Relaxed structures: In2CS

Films of In2CS with (11-20) faces were cut to different thicknesses. Each has the bulk's composition, and bare surfaces. Indices refer to the conventional cell of the ordered crystal (R3m). The in-plane lattice was held at the bulk's, and all atoms relaxed.

In2CS (R3m), relaxed in PBE (GPAW):
{"group": "R3m", "cell": {"a": 3.84, "c": 20.109}, "sites": [["C", "3a", 0, 0, 0.8725], ["In", "3a", 0, 0, 0.5184], ["In", "3a", 0, 0, 0.9806], ["S", "3a", 0, 0, 0.3786]]}

The (11-20) surface of In2CS (R3m), 5.8 Å film, relaxed in PBE (GPAW):
12
Lattice="7.06 -0.0006 0 -2.088 6.3147 0 0 0 16.849" pbc="T T F"
C 1.426 4.006 6.334
S 5.778 0.778 6.352
In -0.515 3.15 6.539
In 1.218 6.103 6.842
In 0.14 0.147 8.425
C 2.228 0.94 8.425
In 2.148 3.191 8.425
S 4.729 3.955 8.425
In 1.218 6.103 10.007
In -0.515 3.15 10.31
S 5.778 0.778 10.497
C 1.426 4.006 10.515

The (11-20) surface of In2CS (R3m), 7.7 Å film, relaxed in PBE (GPAW):
16
Lattice="7.06 -0.0006 0 -2.088 6.3147 0 0 0 18.7735" pbc="T T F"
S 5.803 0.767 6.336
C 1.448 4 6.38
In -0.489 3.135 6.544
In 1.265 6.072 6.975
In 0.221 0.149 8.326
In 2.117 3.125 8.384
S 4.749 3.948 8.373
C 2.289 0.903 8.47
C 1.245 4.06 10.303
S 5.793 0.791 10.4
In -0.823 3.307 10.447
In 1.073 6.282 10.39
In 2.309 2.915 11.798
In -1.533 6.292 12.23
C 2.492 0.843 12.394
S 4.759 3.924 12.437
